Magnetic moments of Gd2La3Ir2 (C2/c)

The starting structure is that of La5Ru2 (C2/c), with the La on one of its sites replaced by Gd, and Ru replaced by Ir.

Method
VASP relaxed the atoms and the lattice in PBE+U, with PBE PAW potentials (La, Gd, Ir), a 520 eV cutoff, Gaussian smearing of 0.1 eV, U = 6 eV on Gd f and 4×4×4 k-points along the computed cell's own vectors. The spins are collinear and spin–orbit coupling is left out, so no moment has an orbital part. An atom's moment is the part within a sphere round it, so the atoms' moments needn't add up to the cell's. In a test, a search of spin orders like the one below ended with antiparallel spins for three in four known antiferromagnets, and with parallel ones for seven in eight ferromagnets.

Computing times, on virtual CPUs of a shared Intel Xeon server
Method | k-points | Work | Runs | Total CPU time
PBE+U (VASP) | 4×4×4 | 1 cell of 14 atoms, relaxed | 5 | 150 h
A total includes any relaxation, mostly from another method's geometry, and further runs for band edges, spin states, other properties or references, whose cells and meshes can differ.

The PBE+U formation energy is against the pure elements, each relaxed by the same method, and has no fitted corrections. In a test on known compounds, such values lay typically 0.05 eV per atom from measured enthalpies, and over 0.18 in one case of ten. It doesn't show whether the crystal is stable against other compounds.

Structure
The crystal is monoclinic, C2/c (No. 15), with a = 16.736 Å, b = 6.725 Å, c = 7.398 Å, β = 96.6°. These and the sites are of the conventional cell, and the computed one has 14 atoms.

Element | Site | Position | Spin moment in PBE+U (μB)
La | 8f | 0.2822, 0.0647, 0.1827 | 0.05
La | 4e | 0, 0.5726, 1/4 | 0.06
Gd | 8f | 0.0898, 0.0968, 0.4117 | 7.02
Ir | 8f | 0.1122, 0.2883, 0.0777 | −0.04

Results
Net spin moment of the 14-atom cell: PBE+U gives 30.69 μB
Formation energy: PBE+U gives −0.544 eV/atom
Volume: PBE+U gives 29.54 Å³ per atom

In PBE+U the state given has parallel spins, and no gap or one of under 0.1 eV. Its spins started with sizes of 7 μB on Gd. The crystal was first relaxed from a start with parallel spins, and two other patterns of signs were then tried at that geometry. The first state is the one given. The nearest other had antiparallel spins that cancel, and lay 8 meV per atom of Gd above it. So small a difference leaves the true order open. The relaxation kept the symmetry of the atoms and their starting spins. Any distortions of under 0.02 Å were then averaged out.